Relaxed structures: Y2GeSiO7

In Y2GeSiO7, every Ge atom was replaced by Ti, Zr, Sn or Hf. Each began in the structure of Y2GeSiO7, and the atoms and the lattice relaxed within its symmetry.

Y2GeSiO7 (Cm), relaxed in r2SCAN (our DFT code):
{"group": "Cm", "cell": {"a": 6.948, "b": 9.067, "c": 4.841, "beta": 101.98}, "sites": [["Ge", "2a", 0.2774, 0.5, 0.5895], ["O", "2a", 0.0108, 0, 0.5063], ["O", "2a", 0.1135, 0.5, 0.2669], ["O", "2a", 0.3892, 0, 0.7061], ["O", "4b", 0.2356, 0.1481, 0.2224], ["O", "4b", 0.2589, 0.3412, 0.7852], ["Si", "2a", 0.2235, 0, 0.4126], ["Y", "4b", 0.4983, 0.1939, 0.0017]]}

Y2GeSiO7 (Cm), relaxed in r2SCAN+rVV10 (our DFT code):
{"group": "Cm", "cell": {"a": 6.941, "b": 9.024, "c": 4.826, "beta": 101.82}, "sites": [["Ge", "2a", 0.2765, 0.5, 0.5882], ["O", "2a", 0.0112, 0, 0.5079], ["O", "2a", 0.1136, 0.5, 0.2652], ["O", "2a", 0.3899, 0, 0.7073], ["O", "4b", 0.2365, 0.1487, 0.2235], ["O", "4b", 0.2576, 0.3404, 0.7834], ["Si", "2a", 0.2243, 0, 0.4141], ["Y", "4b", 0.4982, 0.1949, 0.0018]]}

Y2TiSiO7 (Cm), relaxed in PBEsol (VASP):
{"group": "Cm", "cell": {"a": 6.829, "b": 9.107, "c": 4.963, "beta": 101.67}, "sites": [["O", "2a", 0.0161, 0, 0.5217], ["O", "2a", 0.1089, 0.5, 0.2515], ["O", "2a", 0.4072, 0, 0.6942], ["O", "4b", 0.2339, 0.1484, 0.2231], ["O", "4b", 0.2554, 0.333, 0.7889], ["Si", "2a", 0.2292, 0, 0.4128], ["Ti", "2a", 0.2646, 0.5, 0.5921], ["Y", "4b", 0.4978, 0.1941, 0.0018]]}

Y2TiSiO7 (Cm), relaxed in r2SCAN+rVV10 (our DFT code):
{"group": "Cm", "cell": {"a": 6.877, "b": 9.081, "c": 4.942, "beta": 101.56}, "sites": [["O", "2a", 0.0178, 0, 0.5233], ["O", "2a", 0.1122, 0.5, 0.2503], ["O", "2a", 0.4043, 0, 0.6944], ["O", "4b", 0.2347, 0.1476, 0.226], ["O", "4b", 0.2535, 0.3328, 0.7855], ["Si", "2a", 0.2287, 0, 0.4155], ["Ti", "2a", 0.2665, 0.5, 0.59], ["Y", "4b", 0.497, 0.1954, 0.0018]]}

Y2ZrSiO7 (Cm), relaxed in PBEsol (VASP):
{"group": "Cm", "cell": {"a": 6.816, "b": 9.174, "c": 5.188, "beta": 101.0}, "sites": [["O", "2a", 0.026, 0, 0.5323], ["O", "2a", 0.1061, 0.5, 0.2233], ["O", "2a", 0.4216, 0, 0.6735], ["O", "4b", 0.2334, 0.1479, 0.2295], ["O", "4b", 0.2511, 0.3199, 0.7969], ["Si", "2a", 0.2326, 0, 0.414], ["Y", "4b", 0.4988, 0.197, 0.0066], ["Zr", "2a", 0.247, 0.5, 0.5909]]}

Y2ZrSiO7 (Cm), relaxed in r2SCAN+rVV10 (our DFT code):
{"group": "Cm", "cell": {"a": 6.843, "b": 9.146, "c": 5.171, "beta": 100.72}, "sites": [["O", "2a", 0.0284, 0, 0.5385], ["O", "2a", 0.1113, 0.5, 0.2197], ["O", "2a", 0.4207, 0, 0.6725], ["O", "4b", 0.2338, 0.147, 0.233], ["O", "4b", 0.2488, 0.3182, 0.792], ["Si", "2a", 0.2321, 0, 0.418], ["Y", "4b", 0.4977, 0.1983, 0.0063], ["Zr", "2a", 0.2469, 0.5, 0.5887]]}

Y2SnSiO7 (Cm), relaxed in PBEsol (VASP):
{"group": "Cm", "cell": {"a": 6.775, "b": 9.218, "c": 5.103, "beta": 100.72}, "sites": [["O", "2a", 0.0302, 0, 0.5565], ["O", "2a", 0.1186, 0.5, 0.216], ["O", "2a", 0.4233, 0, 0.6737], ["O", "4b", 0.231, 0.1461, 0.2273], ["O", "4b", 0.2492, 0.3173, 0.7868], ["Si", "2a", 0.2271, 0, 0.417], ["Sn", "2a", 0.2423, 0.5, 0.5919], ["Y", "4b", 0.499, 0.1987, 0.0083]]}

Y2SnSiO7 (Cm), relaxed in r2SCAN+rVV10 (our DFT code):
{"group": "Cm", "cell": {"a": 6.781, "b": 9.192, "c": 5.074, "beta": 100.43}, "sites": [["O", "2a", 0.0312, 0, 0.562], ["O", "2a", 0.1242, 0.5, 0.214], ["O", "2a", 0.423, 0, 0.6729], ["O", "4b", 0.2309, 0.1451, 0.2307], ["O", "4b", 0.2474, 0.3163, 0.7809], ["Si", "2a", 0.2268, 0, 0.4212], ["Sn", "2a", 0.2425, 0.5, 0.5907], ["Y", "4b", 0.4978, 0.1997, 0.008]]}

Y2HfSiO7 (Cm), relaxed in r2SCAN (our DFT code):
{"group": "Cm", "cell": {"a": 6.809, "b": 9.235, "c": 5.175, "beta": 101.05}, "sites": [["Hf", "2a", 0.2475, 0.5, 0.5919], ["O", "2a", 0.0265, 0, 0.5363], ["O", "2a", 0.1115, 0.5, 0.2241], ["O", "2a", 0.4213, 0, 0.6698], ["O", "4b", 0.2317, 0.1457, 0.2303], ["O", "4b", 0.2514, 0.3209, 0.7943], ["Si", "2a", 0.2301, 0, 0.4148], ["Y", "4b", 0.4984, 0.1966, 0.0069]]}

Y2HfSiO7 (Cm), relaxed in r2SCAN+rVV10 (our DFT code):
{"group": "Cm", "cell": {"a": 6.807, "b": 9.169, "c": 5.151, "beta": 100.74}, "sites": [["Hf", "2a", 0.2464, 0.5, 0.5901], ["O", "2a", 0.0273, 0, 0.5409], ["O", "2a", 0.1132, 0.5, 0.2213], ["O", "2a", 0.422, 0, 0.6716], ["O", "4b", 0.2327, 0.1464, 0.2321], ["O", "4b", 0.2495, 0.3189, 0.7904], ["Si", "2a", 0.2309, 0, 0.4178], ["Y", "4b", 0.4979, 0.198, 0.0066]]}

Y2SnSiO7 (Cm), held on the lattice of Y2GeSiO7, relaxed in r2SCAN (our DFT code):
{"group": "Cm", "cell": {"a": 6.948, "b": 9.063, "c": 4.842, "beta": 101.98}, "sites": [["O", "2a", 0.0336, 0, 0.5668], ["O", "2a", 0.1294, 0.5, 0.2076], ["O", "2a", 0.4226, 0, 0.6853], ["O", "4b", 0.2326, 0.1458, 0.2297], ["O", "4b", 0.2392, 0.3102, 0.7693], ["Si", "2a", 0.2269, 0, 0.4269], ["Sn", "2a", 0.2525, 0.5, 0.599], ["Y", "4b", 0.4956, 0.201, 0.0082]]}

Y2SnSiO7 (Cm), held on the lattice of Y2GeSiO7, relaxed in PBEsol (VASP):
{"group": "Cm", "cell": {"a": 6.914, "b": 9.041, "c": 4.845, "beta": 101.95}, "sites": [["O", "2a", 0.034, 0, 0.5717], ["O", "2a", 0.1289, 0.5, 0.2045], ["O", "2a", 0.4254, 0, 0.687], ["O", "4b", 0.2332, 0.147, 0.2286], ["O", "4b", 0.2382, 0.308, 0.7683], ["Si", "2a", 0.2271, 0, 0.4271], ["Sn", "2a", 0.2494, 0.5, 0.5992], ["Y", "4b", 0.4961, 0.2016, 0.0084]]}

Y2SnSiO7 (Cm), held on the lattice of Y2GeSiO7, relaxed in r2SCAN+rVV10 (our DFT code):
{"group": "Cm", "cell": {"a": 6.941, "b": 9.023, "c": 4.827, "beta": 101.87}, "sites": [["O", "2a", 0.0341, 0, 0.5718], ["O", "2a", 0.1326, 0.5, 0.2046], ["O", "2a", 0.4236, 0, 0.6862], ["O", "4b", 0.2332, 0.146, 0.2307], ["O", "4b", 0.2374, 0.3082, 0.7653], ["Si", "2a", 0.2269, 0, 0.4293], ["Sn", "2a", 0.2512, 0.5, 0.5989], ["Y", "4b", 0.4952, 0.202, 0.0086]]}
